Relaxed structures: MnFe3Ni4

A uniaxial stress strained MnFe3Ni4 along [001]. Positive strain is tensile. The atoms and the rest of the lattice relaxed, so that the only stress is the imposed one.

MnFe3Ni4 (I4/mmm), spin-polarized, relaxed in PBE (VASP):
{"group": "I4/mmm", "cell": {"a": 5.084, "c": 7.109}, "sites": [["Fe", "2b", 0, 0, 0.5], ["Fe", "4c", 0, 0.5, 0], ["Mn", "2a", 0, 0, 0], ["Ni", "8f", 0.25, 0.25, 0.25]]}

MnFe3Ni4 (I4/mmm), +0.5% uniaxial strain along [001], spin-polarized, relaxed in PBE (VASP):
{"group": "I4/mmm", "cell": {"a": 5.07, "c": 7.145}, "sites": [["Fe", "2b", 0, 0, 0.5], ["Fe", "4c", 0, 0.5, 0], ["Mn", "2a", 0, 0, 0], ["Ni", "8f", 0.25, 0.25, 0.25]]}

MnFe3Ni4 (I4/mmm), +1% uniaxial strain along [001], spin-polarized, relaxed in PBE (VASP):
{"group": "I4/mmm", "cell": {"a": 5.055, "c": 7.181}, "sites": [["Fe", "2b", 0, 0, 0.5], ["Fe", "4c", 0, 0.5, 0], ["Mn", "2a", 0, 0, 0], ["Ni", "8f", 0.25, 0.25, 0.25]]}

MnFe3Ni4 (I4/mmm), +1.5% uniaxial strain along [001], spin-polarized, relaxed in PBE (VASP):
{"group": "I4/mmm", "cell": {"a": 5.039, "c": 7.216}, "sites": [["Fe", "2b", 0, 0, 0.5], ["Fe", "4c", 0, 0.5, 0], ["Mn", "2a", 0, 0, 0], ["Ni", "8f", 0.25, 0.25, 0.25]]}

MnFe3Ni4 (I4/mmm), +1.5% uniaxial strain along [001], other dimensions held, spin-polarized, relaxed in PBE (VASP):
{"group": "I4/mmm", "cell": {"a": 5.084, "c": 7.216}, "sites": [["Fe", "2b", 0, 0, 0.5], ["Fe", "4c", 0, 0.5, 0], ["Mn", "2a", 0, 0, 0], ["Ni", "8f", 0.25, 0.25, 0.25]]}
